Relaxed structures: Mn2NiSi

In Mn2NiSi, every Mn atom was replaced by Ti or Fe. Each began in the structure of Mn2NiSi, and the atoms and the lattice relaxed within its symmetry.

Fe2NiSi (F-43m), spin-polarized, relaxed in PBEsol (VASP):
{"group": "F-43m", "cell": {"a": 5.566}, "sites": [["Fe", "4a", 0, 0, 0], ["Fe", "4d", 0.25, 0.25, 0.75], ["Ni", "4b", 0, 0, 0.5], ["Si", "4c", 0.25, 0.25, 0.25]]}

Ti2NiSi (I-4m2), held on the lattice of Mn2NiSi, spin-polarized, relaxed in PBEsol (VASP):
{"group": "I-4m2", "cell": {"a": 3.567, "c": 6.795}, "sites": [["Ni", "2b", 0, 0, 0.5], ["Si", "2c", 0, 0.5, 0.25], ["Ti", "2a", 0, 0, 0], ["Ti", "2d", 0, 0.5, 0.75]]}
